Sr4SnAs (Cmcm)

This crystal was derived from Sr2Sb (I4/mmm) by replacing 50% of the Sb by As in an ordered pattern, then replacing Sb by Sn.

How was it computed?
We optimised the atoms and lattice with plane-wave r2SCAN in our DFT code, keeping the symmetry. For comparison we relaxed it with the hybrid HSE06 (our DFT code), PBEsol (our DFT code) and the machine-learned potential PET-OMAD-S.

Computing times, on virtual CPUs of a shared AMD EPYC server
Method | k-points | One run
r2SCAN (our DFT code) | 4×4×4 | 94 s on 1 CPU
r2SCAN (VASP) | 4×4×4 | not given
PBEsol (our DFT code) | 4×4×4 | 54 s on 1 CPU
r2SCAN+SOC (our DFT code) | 4×4×4 | 71 s on 4 CPUs
OFR2 (VASP) | 4×4×4 | not given
PBEsol0 (our DFT code) | 3×3×3 | 78 s on 2 CPUs
HSE06 (our DFT code) | 3×3×3 | 84 s on 2 CPUs
PET-OMAD-S | n/a | under 1 s on 1 CPU
One run is the wall time to compute the 12-atom cell from scratch, at fixed geometry with those k-points, plus any analysis of its bands, orbitals and charges, which differs between methods. Semilocal runs correct the energies, forces and stresses of PBEsol0 (our DFT code) and HSE06 (our DFT code) for a coarse k-mesh, and a single run's time leaves them out.

Where are the atoms?
data_Sr4SnAs
_symmetry_space_group_name_H-M 'Cmcm'
_symmetry_Int_Tables_number 63
_cell_length_a 6.97
_cell_length_b 17.558
_cell_length_c 7.027
_cell_angle_alpha 90
_cell_angle_beta 90
_cell_angle_gamma 90
loop_
_atom_site_label
_atom_site_fract_x
_atom_site_fract_y
_atom_site_fract_z
Sr1 0.25 0.25 0
Sr2 0 0.0624 0.75
Sr3 0 0.5715 0.25
As1 0 0.1216 0.25
Sn1 0 0.3832 0.25

What is known of its stability?
At 0 K, r2SCAN finds it unstable, with imaginary vibration at the zone centre (down to 33i cm⁻¹).

What does the calculation predict?
Property | Method and value
Formation energy (eV/atom) | r2SCAN gives −0.814, HSE06 gives −0.732, PBEsol gives −0.694, PET-OMAD-S gives −0.699
Volume per atom (Å³) | r2SCAN gives 35.83, HSE06 gives 36.06, PBEsol gives 34.46, PET-OMAD-S gives 34.41
Bulk modulus (GPa) | PBEsol gives 30, PET-OMAD-S gives 27
Shear modulus (GPa) | PBEsol gives 19, PET-OMAD-S gives 20
Debye temperature from elasticity (K) | PBEsol gives 214, PET-OMAD-S gives 214
Highest TO phonon at Γ (cm⁻¹) | r2SCAN gives 162, PBEsol gives 162, PET-OMAD-S gives 159

It has no band gap in r2SCAN. It has none in HSE06 either.